Computed properties of Mg2Zn2S3Te (P3m1)

Mg2Zn2S3Te was built from Cd2Zn2S3Te (P3m1; itself made from ZnS by substitution) by replacing Cd by Mg.

Method
VASP relaxed the cell in PBE, with PBE PAW potentials (Mg, S, Zn, Te), a 450 eV cutoff, Gaussian smearing of 0.02 eV. A copy was also relaxed with the machine-learned potential PET-OMat-S.

Computing times, on virtual CPUs of a shared server
Method | k-points | One run
PBE (VASP) | 7×7×2 | 82 s on 1 CPU
PET-OMat-S | n/a | under 1 s on 1 CPU
One run is the wall time to compute the 8-atom cell from scratch, at fixed geometry with those k-points, plus any analysis of its bands, orbitals and charges, which differs between methods.

Spin-orbit coupling is left out of the properties listed below, though the crystal holds Te. The formation energy's elemental references include the S8 molecule.

Structure
data_Mg2Zn2S3Te
_symmetry_space_group_name_H-M 'P3m1'
_symmetry_Int_Tables_number 156
_cell_length_a 4.056
_cell_length_b 4.056
_cell_length_c 13.438
_cell_angle_alpha 90
_cell_angle_beta 90
_cell_angle_gamma 120
loop_
_atom_site_label
_atom_site_fract_x
_atom_site_fract_y
_atom_site_fract_z
S1 0.6667 0.3333 0.0761
S2 0.3333 0.6667 0.5473
S3 0 0 0.3049
Zn1 0.6667 0.3333 0.2517
Zn2 0 0 0.0248
Mg1 0.3333 0.6667 0.7297
Mg2 0 0 0.4882
Te1 0 0 0.8273

Properties
Property | PBE | PET-OMat-S
Band gap (eV) | 0.37 | n/a
Formation energy (eV/atom) | −0.902 | −0.912
Volume per atom (Å³) | 23.93 | 23.97
Bulk modulus (GPa) | n/a | 51
Harmonic-mean electron mass (m_e) | 0.177 | n/a
Harmonic-mean hole mass (m_e) | 0.41 | n/a

In PBE the gap is direct; the valence edge is mainly Te p; the conduction edge is mainly Zn s and S s.

Stability
At 0 K, PET-OMat-S finds no imaginary vibration in a supercell of 32 atoms.